Orthorhombic AgInTe2 from first principles

AgInTe2 was modelled from AgInTe2 (I-42d) by rearranging the Ag and In atoms into a pattern of space group Amm2.

Method
r2SCAN: meta-GGA DFT (VASP), gave the structure
HSE06: hybrid DFT (VASP), at the r2SCAN geometry

Computing times, on virtual CPUs of a shared Intel Xeon server
Method | k-points | One run
r2SCAN (VASP) | 4×4×4 | not given
r2SCAN (GPAW) | 4×4×4 | 11 min on 8 CPUs
HSE06 (VASP) | 4×4×4 | not given
One run is the wall time to compute the 16-atom cell from scratch, at fixed geometry with those k-points, plus any analysis of its bands, orbitals and charges, which differs between methods. HSE06 (VASP) takes its exact exchange from every second k-point along each axis.

HSE06 tends to make a metal's bands too wide and its moments too large, so a GGA is often nearer to measurement. The density of states is a broadened average over interpolated bands, and can be 20% or more from the value at the Fermi level itself.

Properties
Property | Method and value
Formation energy (eV/atom) | r2SCAN gives −0.309
Volume per atom (Å³) | r2SCAN gives 34.27
Density of states within 0.4 eV of E_F (states/eV per atom) | r2SCAN gives 0.17, HSE06 gives 0.10

It has no band gap in r2SCAN, and the states at the Fermi level are mainly Te p and Ag d. It has none in HSE06 either. PBEsol in the program VASP disagrees on the formation energy, giving −0.165 eV/atom. r2SCAN-L in the program VASP has no result, as it failed a test of convergence.

Experiment
A sample of this composition has been made, with a cell that fits I-42d (Guehne et al., 2022).

Stability
At 0 K, the machine-learned potential MACE-MPA-0 finds no imaginary vibration in a supercell of 64 atoms. In r2SCAN another ordering, of space group I-42d, lies 68 meV/atom lower.

Structure
The crystal is orthorhombic (Amm2). Its primitive cell in POSCAR format:
AgInTe2
1.0
-3.2434 3.2434 -6.4844
3.2434 -3.2434 -6.4844
-6.5187 -6.5187 0
Ag In Te
4 4 8
Direct
0.0056 0.4822 0.75
0.0092 0.0092 0.9928
0.4822 0.0056 0.75
0.0092 0.0092 0.5072
0.4892 0.0282 0.25
0.4899 0.4899 0.5107
0.0282 0.4892 0.25
0.4899 0.4899 0.9893
0.627 0.627 0.75
0.1179 0.1179 0.25
0.636 0.1146 0.5053
0.1146 0.636 0.9947
0.1222 0.1222 0.75
0.6283 0.6283 0.25
0.636 0.1146 0.9947
0.1146 0.636 0.5053